Monoclinic Ag4Br2I3Cl3 from first principles

This crystal was derived from Ag2BrCl3 (Pm) by replacing 50% of the Cl by I in an ordered pattern.

How was it computed?
r2SCAN+D3(BJ): meta-GGA DFT (our DFT code), gave the structure
HISS: hybrid DFT (our DFT code), at the r2SCAN+D3(BJ) geometry

Computing times, on virtual CPUs of a shared AMD EPYC server
Method | k-points | One run
r2SCAN+D3(BJ) (our DFT code) | 5×5×5 | 3 min on 1 CPU
v2-sregTM (VASP) | 5×5×5 | not given
TPSS (VASP) | 5×5×5 | not given
HISS (our DFT code) | 5×5×5 | 2.1 min on 8 CPUs
One run is the wall time to compute the 12-atom cell from scratch, at fixed geometry with those k-points, plus any analysis of its bands, orbitals and charges, which differs between methods.

The formation energy's elemental references include the Br2 molecule and the I2 molecule. HISS tends to make a metal's bands too wide and its moments too large, so a GGA is often nearer to measurement. HISS is a doubly range-separated hybrid on PBE, with exact exchange only at middle range. The density of states is a broadened average over interpolated bands, and can be 20% or more from the value at the Fermi level itself.

Where are the atoms?
Monoclinic, Cm (No. 8), with a = 14.323 Å, b = 7.489 Å, c = 7.472 Å, β = 120.9°
I 4b (0.1096, 0.245, 0.485), 2a (0.6117, 0, 0.994)
Cl 2a (0.8685, 0, 0.988), 2a (0.3721, 0, 0.991), 2a (0.1453, 0, 0.019)
Br 4b (0.3811, 0.253, 0.508)
Ag 4b (0.2574, 0.252, 0.007), 2a (0.7561, 0, 0.520), 2a (0.2523, 0, 0.490)

What is known of its stability?
At 0 K, r2SCAN+D3(BJ) finds no imaginary vibration at the zone centre. Its r2SCAN+D3(BJ) energy of mixing from Ag2BrCl3 and Ag2BrI3 in the Pm structure is −5 meV/atom.

What does the calculation predict?
Formation energy (eV/atom): r2SCAN+D3(BJ) gives −0.474
Volume per atom (Å³): r2SCAN+D3(BJ) gives 28.64
Density of states within 0.4 eV of E_F (states/eV per atom): r2SCAN+D3(BJ) gives 0.60, HISS gives 0.49

It has no band gap in r2SCAN+D3(BJ), and the states at the Fermi level are mainly I p, Cl p and Ag d. It has none in HISS either. The hybrid HSE06+D3(BJ) in our DFT code has no result, as its relaxation didn't settle in 14 steps. The hybrid HSE06+D3(BJ) in the program VASP has no result, as it failed a test of convergence.